Computed properties of PtPb3P2 (P1)

PtPb3P2 was modelled from PtSi3P2 (P1) by replacing Si by Pb.

How was it computed?
r2SCAN: meta-GGA DFT (our DFT code), gave the structure
PBEsol: plane-wave DFT (Quantum ESPRESSO), relaxed for itself
PET-OMat-S: machine-learned potential, relaxed for itself

Computing times, on virtual CPUs of a shared Intel Xeon (Granite Rapids) server
Method | k-points | One run
r2SCAN (our DFT code) | 6×5×4 | 3.7 min on 4 CPUs
r2SCAN (VASP) | 6×5×4 | not given
PBEsol (Quantum ESPRESSO) | 6×5×4 | not given
LAK (VASP) | 6×5×4 | not given
HSE06 (our DFT code) | 4×3×2 | 4.7 min on 4 CPUs
PET-OMat-S | n/a | under 1 s on 1 CPU
One run is the wall time to compute the 12-atom cell from scratch, at fixed geometry with those k-points, plus any analysis of its bands, orbitals and charges, which differs between methods.

The density of states is a broadened average over interpolated bands, and can be 20% or more from the value at the Fermi level itself. The formation energy's elemental references include orthorhombic P.

What does the calculation predict?
Method | Formation energy (eV/atom) | Volume per atom (Å³) | Bulk modulus (GPa) | Density of states within 0.4 eV of E_F (states/eV per atom)
r2SCAN | −0.080 | 25.60 | n/a | 0.33
PBEsol | −0.004 | 24.91 | n/a | 0.36
PET-OMat-S | −0.011 | 26.48 | 50 | n/a

It has no band gap in r2SCAN.

What is known of its stability?
At 0 K, PET-OMat-S finds no imaginary vibration in a supercell of 48 atoms.

Where are the atoms?
Triclinic, P1 (No. 1), with a = 5.715 Å, b = 6.298 Å, c = 9.178 Å, α = 92.3°, β = 93.3°, γ = 111.0°
Pb (0.688, 0.604, 0.077), (0.171, 0.767, 0.807), (0.729, 0.017, 0.738), (0.518, 0.381, 0.672), (0.354, 0.985, 0.226), (0.040, 0.427, 0.403)
P (0.172, 0.076, 0.483), (0.247, 0.380, 0.908), (0.527, 0.666, 0.342), (0.812, 0.243, 0.142)
Pt (0.851, 0.745, 0.538), (0.004, 0.034, 0.002)